Relaxed structures: Hf3Ti3Al2

In Hf3Ti3Al2, one Al atom in 8 was replaced by Ge or Sn. All runs used one cell of 32 atoms, in which the atoms and the lattice relaxed.

Hf3Ti3Al2 (Pmmm), relaxed in r2SCAN (VASP):
{"group": "Pmmm", "cell": {"a": 4.2, "b": 4.208, "c": 8.299}, "sites": [["Al", "2q", 0, 0, 0.2543], ["Hf", "1b", 0.5, 0, 0], ["Hf", "1d", 0.5, 0, 0.5], ["Hf", "1e", 0, 0.5, 0], ["Ti", "1g", 0, 0.5, 0.5], ["Ti", "2t", 0.5, 0.5, 0.2554]]}

Hf3Ti3Al2 (Pmmm), relaxed in PBEsol (VASP):
{"group": "Pmmm", "cell": {"a": 4.16, "b": 4.166, "c": 8.243}, "sites": [["Al", "2q", 0, 0, 0.2547], ["Hf", "1b", 0.5, 0, 0], ["Hf", "1e", 0, 0.5, 0], ["Hf", "1g", 0, 0.5, 0.5], ["Ti", "1d", 0.5, 0, 0.5], ["Ti", "2t", 0.5, 0.5, 0.2556]]}

Ge substituting for Al in Hf3Ti3Al2 (Pmmm), 1 in 8, relaxed in r2SCAN (VASP):
{"group": "Fmm2", "cell": {"a": 8.393, "b": 16.82, "c": 16.564}, "sites": [["Al", "4a", 0, 0, 0.122], ["Al", "4a", 0, 0, 0.6238], ["Al", "4a", 0, 0, 0.8773], ["Al", "8c", 0, 0.249, 0.8772], ["Al", "8c", 0, 0.25, 0.1229], ["Ge", "4a", 0, 0, 0.3773], ["Hf", "8b", 0.25, 0.25, 0.2502], ["Hf", "8b", 0.25, 0.25, 0.4998], ["Hf", "8c", 0, 0.1247, 0.7502], ["Hf", "8c", 0, 0.1248, 0.2505], ["Hf", "8d", 0.2486, 0, 0.4995], ["Hf", "8d", 0.2488, 0, 0.2505], ["Ti", "8c", 0, 0.1247, 0.9998], ["Ti", "8c", 0, 0.1247, 0.4993], ["Ti", "16e", 0.2489, 0.125, 0.3777], ["Ti", "16e", 0.2499, 0.1246, 0.6223]]}

Ge substituting for Al in Hf3Ti3Al2 (Pmmm), 1 in 8, relaxed in PBEsol (VASP):
{"group": "Fmm2", "cell": {"a": 8.323, "b": 16.625, "c": 16.45}, "sites": [["Al", "4a", 0, 0, 0.1219], ["Al", "4a", 0, 0, 0.6235], ["Al", "4a", 0, 0, 0.8775], ["Al", "8c", 0, 0.2489, 0.8774], ["Al", "8c", 0, 0.25, 0.1226], ["Ge", "4a", 0, 0, 0.3774], ["Hf", "8b", 0.25, 0.25, 0.2502], ["Hf", "8b", 0.25, 0.25, 0.4998], ["Hf", "8c", 0, 0.1247, 0.2506], ["Hf", "8c", 0, 0.1248, 0.7501], ["Hf", "8d", 0.2484, 0, 0.4994], ["Hf", "8d", 0.2487, 0, 0.2506], ["Ti", "8c", 0, 0.1245, 0.499], ["Ti", "8c", 0, 0.1248, 0.9999], ["Ti", "16e", 0.2484, 0.1247, 0.3778], ["Ti", "16e", 0.2499, 0.1246, 0.6222]]}

Sn substituting for Al in Hf3Ti3Al2 (Pmmm), 1 in 8, relaxed in r2SCAN (VASP):
{"group": "Fmm2", "cell": {"a": 8.431, "b": 16.86, "c": 16.667}, "sites": [["Al", "4a", 0, 0, 0.1234], ["Al", "4a", 0, 0, 0.6227], ["Al", "4a", 0, 0, 0.8769], ["Al", "8c", 0, 0.2498, 0.8772], ["Al", "8c", 0, 0.2499, 0.6228], ["Hf", "8b", 0.25, 0.25, 0.2501], ["Hf", "8b", 0.25, 0.25, 0.5], ["Hf", "8c", 0, 0.1251, 0.75], ["Hf", "8c", 0, 0.1265, 0.2483], ["Hf", "8d", 0.2457, 0, 0.0018], ["Hf", "8d", 0.2475, 0, 0.7482], ["Sn", "4a", 0, 0, 0.3777], ["Ti", "8c", 0, 0.125, 0.9998], ["Ti", "8c", 0, 0.1266, 0.5017], ["Ti", "16e", 0.2469, 0.1261, 0.8777], ["Ti", "16e", 0.2496, 0.1254, 0.6223]]}

Sn substituting for Al in Hf3Ti3Al2 (Pmmm), 1 in 8, relaxed in PBEsol (VASP):
{"group": "Fmm2", "cell": {"a": 8.361, "b": 16.665, "c": 16.55}, "sites": [["Al", "4a", 0, 0, 0.3768], ["Al", "4a", 0, 0, 0.6229], ["Al", "4a", 0, 0, 0.8775], ["Al", "8c", 0, 0.2499, 0.8775], ["Al", "8c", 0, 0.25, 0.6226], ["Hf", "8b", 0.25, 0.25, 0.0001], ["Hf", "8b", 0.25, 0.25, 0.2498], ["Hf", "8c", 0, 0.1252, 0.75], ["Hf", "8c", 0, 0.1265, 0.2517], ["Hf", "8d", 0.2456, 0, 0.4982], ["Hf", "8d", 0.2476, 0, 0.7519], ["Sn", "4a", 0, 0, 0.1221], ["Ti", "8c", 0, 0.125, 0.5002], ["Ti", "8c", 0, 0.1265, 0.9982], ["Ti", "16e", 0.2468, 0.1261, 0.6222], ["Ti", "16e", 0.2496, 0.1252, 0.8778]]}
